Relaxed structures: Ti2MoSi2

One point defect at a time was put into Ti2MoSi2: Mo vacancy; Ti-on-Mo antisite. The perfect cell has 40 atoms. Its lattice was held, and the atoms relaxed.

A neutral Mo vacancy in Ti2MoSi2 (P4/mbm), 40-atom cell, relaxed in r2SCAN:
{"group": "I4/m", "cell": {"a": 9.211, "c": 13.906}, "sites": [["Mo", "2b", 0, 0, 0.5], ["Mo", "4c", 0, 0.5, 0], ["Mo", "4d", 0, 0.5, 0.25], ["Mo", "4e", 0, 0, 0.2588], ["Si", "8h", 0.1208, 0.7557, 0], ["Si", "8h", 0.1238, 0.7501, 0.5], ["Si", "16i", 0.1214, 0.7517, 0.2508], ["Ti", "16i", 0.0774, 0.253, 0.1257], ["Ti", "16i", 0.0776, 0.2511, 0.3773]]}

A neutral Mo vacancy in Ti2MoSi2 (P4/mbm), 40-atom cell, relaxed in PBEsol:
{"group": "I4/m", "cell": {"a": 9.179, "c": 13.751}, "sites": [["Mo", "2b", 0, 0, 0.5], ["Mo", "4c", 0, 0.5, 0], ["Mo", "4d", 0, 0.5, 0.25], ["Mo", "4e", 0, 0, 0.2583], ["Si", "8h", 0.1196, 0.757, 0], ["Si", "8h", 0.1234, 0.7501, 0.5], ["Si", "16i", 0.1209, 0.7516, 0.2508], ["Ti", "16i", 0.0776, 0.2532, 0.126], ["Ti", "16i", 0.0779, 0.2515, 0.3773]]}

A neutral Ti-on-Mo antisite in Ti2MoSi2 (P4/mbm), 40-atom cell, relaxed in r2SCAN:
{"group": "I4/m", "cell": {"a": 9.211, "c": 13.906}, "sites": [["Mo", "2b", 0, 0, 0.5], ["Mo", "4c", 0, 0.5, 0], ["Mo", "4d", 0, 0.5, 0.25], ["Mo", "4e", 0, 0, 0.251], ["Si", "8h", 0.1214, 0.7505, 0.5], ["Si", "8h", 0.1221, 0.7498, 0], ["Si", "16i", 0.1216, 0.7505, 0.2497], ["Ti", "2a", 0, 0, 0], ["Ti", "16i", 0.0775, 0.2496, 0.375], ["Ti", "16i", 0.0781, 0.2524, 0.1249]]}

A neutral Ti-on-Mo antisite in Ti2MoSi2 (P4/mbm), 40-atom cell, relaxed in PBEsol:
{"group": "I4/m", "cell": {"a": 9.179, "c": 13.751}, "sites": [["Mo", "2b", 0, 0, 0.5], ["Mo", "4c", 0, 0.5, 0], ["Mo", "4d", 0, 0.5, 0.25], ["Mo", "4e", 0, 0, 0.2513], ["Si", "8h", 0.1209, 0.7505, 0.5], ["Si", "8h", 0.1215, 0.7498, 0], ["Si", "16i", 0.1211, 0.7506, 0.2497], ["Ti", "2a", 0, 0, 0], ["Ti", "16i", 0.0777, 0.2496, 0.375], ["Ti", "16i", 0.0782, 0.2523, 0.1249]]}
